Relaxed structures: Al2NbSbO8

In Al2NbSbO8, every Al atom was replaced by Sc, Ga or In. Each began in the structure of Al2NbSbO8, and the atoms and the lattice relaxed within its symmetry.

Al2NbSbO8 (Cm), relaxed in PBEsol:
{"group": "Cm", "cell": {"a": 12.137, "b": 3.807, "c": 6.427, "beta": 107.37}, "sites": [["Al", "2a", 0.201, 0, 0.8111], ["Al", "2a", 0.3008, 0.5, 0.1814], ["Nb", "2a", 0.3941, 0.5, 0.7689], ["O", "2a", 0.0602, 0, 0.8772], ["O", "2a", 0.1327, 0, 0.5266], ["O", "2a", 0.1431, 0.5, 0.1998], ["O", "2a", 0.2397, 0.5, 0.8609], ["O", "2a", 0.2632, 0, 0.1499], ["O", "2a", 0.3568, 0, 0.7921], ["O", "2a", 0.3616, 0.5, 0.4777], ["O", "2a", 0.4401, 0.5, 0.1282], ["Sb", "2a", 0.1067, 0, 0.2262]]}

Sc2NbSbO8 (Cm), relaxed in PBEsol:
{"group": "Cm", "cell": {"a": 12.927, "b": 3.911, "c": 6.78, "beta": 107.24}, "sites": [["Nb", "2a", 0.3949, 0.5, 0.7866], ["O", "2a", 0.0533, 0, 0.8797], ["O", "2a", 0.1321, 0.5, 0.1907], ["O", "2a", 0.1362, 0, 0.4958], ["O", "2a", 0.2499, 0, 0.155], ["O", "2a", 0.2504, 0.5, 0.8557], ["O", "2a", 0.3676, 0, 0.8003], ["O", "2a", 0.3704, 0.5, 0.5107], ["O", "2a", 0.4442, 0.5, 0.1312], ["Sb", "2a", 0.101, 0, 0.2035], ["Sc", "2a", 0.1962, 0, 0.788], ["Sc", "2a", 0.3039, 0.5, 0.2028]]}

In2NbSbO8 (Cm), relaxed in PBEsol:
{"group": "Cm", "cell": {"a": 13.17, "b": 3.922, "c": 6.909, "beta": 106.89}, "sites": [["In", "2a", 0.1941, 0, 0.785], ["In", "2a", 0.3073, 0.5, 0.2086], ["Nb", "2a", 0.4004, 0.5, 0.789], ["O", "2a", 0.0545, 0, 0.8839], ["O", "2a", 0.1205, 0, 0.4859], ["O", "2a", 0.1297, 0.5, 0.189], ["O", "2a", 0.2478, 0, 0.1565], ["O", "2a", 0.2539, 0.5, 0.8561], ["O", "2a", 0.3724, 0, 0.8016], ["O", "2a", 0.3731, 0.5, 0.5184], ["O", "2a", 0.4458, 0.5, 0.1205], ["Sb", "2a", 0.1004, 0, 0.2056]]}

Ga2NbSbO8 (Cm), held on the lattice of Al2NbSbO8, relaxed in r2SCAN:
{"group": "Cm", "cell": {"a": 12.1, "b": 3.798, "c": 6.424, "beta": 107.26}, "sites": [["Ga", "2a", 0.1988, 0, 0.8026], ["Ga", "2a", 0.3026, 0.5, 0.1865], ["Nb", "2a", 0.3966, 0.5, 0.7722], ["O", "2a", 0.0612, 0, 0.8829], ["O", "2a", 0.1234, 0, 0.5166], ["O", "2a", 0.1368, 0.5, 0.1998], ["O", "2a", 0.2401, 0.5, 0.8547], ["O", "2a", 0.2627, 0, 0.1604], ["O", "2a", 0.3621, 0, 0.7924], ["O", "2a", 0.3665, 0.5, 0.4845], ["O", "2a", 0.4423, 0.5, 0.1249], ["Sb", "2a", 0.1069, 0, 0.2226]]}

Ga2NbSbO8 (Cm), held on the lattice of Al2NbSbO8, relaxed in PBEsol:
{"group": "Cm", "cell": {"a": 12.137, "b": 3.807, "c": 6.427, "beta": 107.37}, "sites": [["Ga", "2a", 0.1991, 0, 0.8029], ["Ga", "2a", 0.3033, 0.5, 0.1869], ["Nb", "2a", 0.3967, 0.5, 0.7731], ["O", "2a", 0.0609, 0, 0.8831], ["O", "2a", 0.1189, 0, 0.5175], ["O", "2a", 0.1386, 0.5, 0.2005], ["O", "2a", 0.2409, 0.5, 0.8544], ["O", "2a", 0.2632, 0, 0.1594], ["O", "2a", 0.3618, 0, 0.7902], ["O", "2a", 0.3671, 0.5, 0.4851], ["O", "2a", 0.4422, 0.5, 0.1228], ["Sb", "2a", 0.1074, 0, 0.2241]]}
